Tetragonal GdIr2Ga2 from first principles

GdIr2Ga2 was built from LaIr2Ga2 (I4/mmm) by replacing La by Gd.

Method
Our DFT code relaxed the cell in PBEsol, with our DFT code's soft PAW datasets, plane waves to 420 eV, Gaussian smearing of 0.1 eV. A copy was also relaxed with the hybrid HSE06 (our DFT code) and the machine-learned potential MACE-MPA-0.

Computing times, on virtual CPUs of a shared AMD EPYC server
Method | k-points | One run
PBEsol (our DFT code) | 9×9×9 | 84 s on 1 CPU
r2SCAN (our DFT code) | 9×9×9 | 43 s on 1 CPU
OFR2 (VASP) | 9×9×9 | not given
HSE06 (our DFT code) | 7×7×7 | 43 s on 8 CPUs
MACE-MPA-0 | n/a | under 1 s on 1 CPU
One run is the wall time to compute the 5-atom cell from scratch, at fixed geometry with those k-points, plus any analysis of its bands, orbitals and charges, which differs between methods.

PBEsol: Without U the 4f levels lie too near the Fermi level. HSE06: An open 4f shell can settle in one of several states, which need not be the lowest. HSE06 tends to make a metal's bands too wide and its moments too large, so a GGA is often nearer to measurement. The density of states is a broadened average over interpolated bands, and can be 20% or more from the value at the Fermi level itself. Bulk GdIr2Ga2 was computed with parallel spins. At its relaxed geometry under PBEsol, the lower of two antiparallel starts ends within 15 meV per magnetic atom, so the true order is left open.

Structure
The crystal is tetragonal (I4/mmm). Its primitive cell in fractional coordinates:
a, b, c = 4.196, 4.196, 5.801 Å; α, β, γ = 111.2°, 68.8°, 90°
Ga 0.3769 0.6231 0.2463
Ga 0.6231 0.3769 0.7537
Gd 0 0 0
Ir 0.75 0.75 0.5
Ir 0.25 0.25 0.5

Stability
At 0 K, PBEsol finds no imaginary vibration at the zone centre.

Properties
Property | Method and value
Formation energy (eV/atom) | PBEsol gives −0.689, HSE06 gives −0.825, MACE-MPA-0 gives −0.715
Spin moment per atom (μB) | PBEsol gives 1.42, HSE06 gives 1.44
Volume per atom (Å³) | PBEsol gives 17.56, HSE06 gives 17.95, MACE-MPA-0 gives 18.24
Bulk modulus (GPa) | PBEsol gives 147, HSE06 gives 143, MACE-MPA-0 gives 129
Density of states at E_F (states/eV per atom) | PBEsol gives 0.53, HSE06 gives 0.39
Shear modulus (GPa) | PBEsol gives 54, HSE06 gives 65, MACE-MPA-0 gives 50

It has no band gap in PBEsol. It has none in HSE06 either.